Trigonal LuY2Co9 from first principles

LuY2Co9 was built from LaY2Fe9 (R-3m) by replacing La by Lu, then replacing Fe by Co.

r2SCAN: meta-GGA DFT (VASP), gave the structure
PBEsol: plane-wave DFT (VASP), relaxed for itself
SevenNet-0: machine-learned potential, relaxed for itself
N12: plane-wave DFT (VASP), at the r2SCAN geometry

Computing times, on virtual CPUs of a shared Intel Xeon server
Method | k-points | One run
r2SCAN (VASP) | 8×8×8 | not given
r2SCAN (GPAW) | 8×8×8 | 55 min on 8 CPUs
PBEsol (VASP) | 8×8×8 | not given
N12 (VASP) | 8×8×8 | not given
SevenNet-0 | n/a | under 1 s on 1 CPU
PBEsol+DMFT (w2dynamics) | 8×8×8 | not given
One run is the wall time to compute the 12-atom cell from scratch, at fixed geometry with those k-points, plus any analysis of its bands, orbitals and charges, which differs between methods. DMFT's k-points and times are for primitive cells, which can have fewer atoms, and one run covers its bands and all the iterations of its loop.

r2SCAN tends to overstate a metal's moments. N12 is a nonseparable gradient functional of the Minnesota family, fitted to molecules and solids. The density of states is a broadened average over interpolated bands, and can be 20% or more from the value at the Fermi level itself. The spins were started parallel, and another order may lie lower.

Property | r2SCAN | PBEsol | SevenNet-0 | N12
Formation energy (eV/atom) | −0.135 | −0.171 | −0.198 | n/a
Spin moment per atom (μB) | 0.99 | 0.82 | n/a | 0.79
Volume per atom (Å³) | 14.47 | 13.64 | 14.37 | n/a
Bulk modulus (GPa) | n/a | n/a | 111 | n/a
Density of states within 0.4 eV of E_F (states/eV per atom) | 0.89 | 1.35 | n/a | 1.38

It has no band gap in r2SCAN, and the states at the Fermi level are mainly Co d. Dynamical mean-field theory (PBEsol+DMFT in w2dynamics; U = 7.3 eV and J = 0.88 eV on Co d; no 4f states) describes the paramagnet at 600 K. Such results depend on U and J. The paramagnet is a Fermi liquid. It has a mass enhancement of 1.9 and unscreened d moments of up to 0.7 μB.

At 0 K, SevenNet-0 finds no imaginary vibration in a supercell of 48 atoms.

data_LuY2Co9
_symmetry_space_group_name_H-M 'R-3m'
_symmetry_Int_Tables_number 166
_cell_length_a 5.001
_cell_length_b 5.001
_cell_length_c 24.043
_cell_angle_alpha 90
_cell_angle_beta 90
_cell_angle_gamma 120
loop_
_atom_site_label
_atom_site_fract_x
_atom_site_fract_y
_atom_site_fract_z
Co1 0 0 0.5
Co2 0 0 0.3281
Co3 0.0133 0.5066 0.0799
Y1 0 0 0.1413
Lu1 0 0 0